Relaxed structures: Ga6AlP3As4

Biaxial strain was applied to Ga6AlP3As4 in the (0001) plane. Positive strain is tensile. Indices refer to the conventional cell of the ordered crystal (R3m). The atoms and the rest of the lattice relaxed, so that the only stress is the imposed one.

Ga6AlP3As4 (R3m), -1% biaxial strain in the (0001) plane, relaxed in PBEsol (VASP):
{"group": "R3m", "cell": {"a": 3.897, "c": 67.857}, "sites": [["Al", "3a", 0, 0, 0.4286], ["As", "3a", 0, 0, 0.0337], ["As", "3a", 0, 0, 0.1803], ["As", "3a", 0, 0, 0.4648], ["As", "3a", 0, 0, 0.7491], ["Ga", "3a", 0, 0, 0.1444], ["Ga", "3a", 0, 0, 0.285], ["Ga", "3a", 0, 0, 0.5723], ["Ga", "3a", 0, 0, 0.7131], ["Ga", "3a", 0, 0, 0.8598], ["Ga", "3a", 0, 0, 0.9976], ["P", "3a", 0, 0, 0.3197], ["P", "3a", 0, 0, 0.6071], ["P", "3a", 0, 0, 0.8944]]}

Ga6AlP3As4 (R3m), +1% biaxial strain in the (0001) plane, relaxed in PBEsol (VASP):
{"group": "R3m", "cell": {"a": 3.975, "c": 67.225}, "sites": [["Al", "3a", 0, 0, 0.4284], ["As", "3a", 0, 0, 0.0339], ["As", "3a", 0, 0, 0.1805], ["As", "3a", 0, 0, 0.465], ["As", "3a", 0, 0, 0.7494], ["Ga", "3a", 0, 0, 0.1441], ["Ga", "3a", 0, 0, 0.2848], ["Ga", "3a", 0, 0, 0.5721], ["Ga", "3a", 0, 0, 0.7129], ["Ga", "3a", 0, 0, 0.8595], ["Ga", "3a", 0, 0, 0.9975], ["P", "3a", 0, 0, 0.3199], ["P", "3a", 0, 0, 0.6073], ["P", "3a", 0, 0, 0.8946]]}

Ga6AlP3As4 (R3m), +2% biaxial strain in the (0001) plane, relaxed in PBEsol (VASP):
{"group": "R3m", "cell": {"a": 4.015, "c": 66.929}, "sites": [["Al", "3a", 0, 0, 0.4283], ["As", "3a", 0, 0, 0.0341], ["As", "3a", 0, 0, 0.1806], ["As", "3a", 0, 0, 0.4651], ["As", "3a", 0, 0, 0.7495], ["Ga", "3a", 0, 0, 0.144], ["Ga", "3a", 0, 0, 0.2847], ["Ga", "3a", 0, 0, 0.572], ["Ga", "3a", 0, 0, 0.7129], ["Ga", "3a", 0, 0, 0.8594], ["Ga", "3a", 0, 0, 0.9974], ["P", "3a", 0, 0, 0.32], ["P", "3a", 0, 0, 0.6073], ["P", "3a", 0, 0, 0.8946]]}

Ga6AlP3As4 (R3m), +2% biaxial strain in the (0001) plane, other dimensions held, relaxed in PBEsol (VASP):
{"group": "R3m", "cell": {"a": 4.015, "c": 67.535}, "sites": [["Al", "3a", 0, 0, 0.4284], ["As", "3a", 0, 0, 0.034], ["As", "3a", 0, 0, 0.1805], ["As", "3a", 0, 0, 0.465], ["As", "3a", 0, 0, 0.7495], ["Ga", "3a", 0, 0, 0.1441], ["Ga", "3a", 0, 0, 0.2848], ["Ga", "3a", 0, 0, 0.5721], ["Ga", "3a", 0, 0, 0.7129], ["Ga", "3a", 0, 0, 0.8594], ["Ga", "3a", 0, 0, 0.9975], ["P", "3a", 0, 0, 0.32], ["P", "3a", 0, 0, 0.6073], ["P", "3a", 0, 0, 0.8945]]}
